Relaxed structures: Mg2SSe

In Mg2SSe, every Mg atom was replaced by Ca, Zn or Cd. Each began in the structure of Mg2SSe, and the atoms and the lattice relaxed within its symmetry.

Ca2SSe (P-6m2), relaxed in PBE (VASP):
{"group": "P-6m2", "cell": {"a": 4.929, "c": 5.784}, "sites": [["Ca", "1a", 0, 0, 0], ["Ca", "1f", "2/3", "1/3", 0.5], ["S", "1e", "2/3", "1/3", 0], ["Se", "1b", 0, 0, 0.5]]}
